Tetragonal GdLaSi4 from first principles

This crystal was derived from GdYSi4 (C2; itself made from GdSi2 by substitution) by replacing Y by La.

PBEsol: plane-wave DFT (VASP), gave the structure
MACE-MPA-0: machine-learned potential, relaxed for itself
r2SCAN: meta-GGA DFT (VASP), at the PBEsol geometry

Computing times, on virtual CPUs of a shared server
Method | k-points | One run
PBEsol (VASP) | 9×9×9 | 4.1 min on 8 CPUs
r2SCAN (VASP) | 9×9×9 | 16 min on 4 CPUs
MACE-MPA-0 | n/a | under 1 s on 1 CPU
One run is the wall time to compute the 6-atom cell from scratch, at fixed geometry with those k-points, plus any analysis of its bands, orbitals and charges, which differs between methods.

PBEsol: Without U the 4f levels lie too near the Fermi level. r2SCAN: Without U the 4f levels lie too near the Fermi level. The spins were started parallel, and another order may lie lower.

The crystal is tetragonal (I-4m2). Its primitive cell in JSON:
{"lattice_angstrom": [[0.0, 0.0, -4.1544], [0.0, 4.1544, 0.0], [6.9459, -2.0772, 2.0772]], "species": ["Si", "Si", "Si", "Si", "La", "Gd"], "fractional": [[0.208, 0.958, 0.666], [0.9611, 0.2111, 0.1721], [0.042, 0.792, 0.334], [0.7889, 0.0389, 0.8279], [0.375, 0.625, 0.0], [0.625, 0.375, 0.5]]}

Formation energy (eV/atom): PBEsol gives −0.695, MACE-MPA-0 gives −0.628
Spin moment per atom (μB): PBEsol gives 1.14, r2SCAN gives 1.17
Volume per atom (Å³): PBEsol gives 19.98, MACE-MPA-0 gives 20.35
Bulk modulus (GPa): MACE-MPA-0 gives 86

It has no band gap in PBEsol. PBEsol+U in the program ABINIT has no result, as it failed a test of convergence.

At 0 K, MACE-MPA-0 finds no imaginary vibration in a supercell of 24 atoms.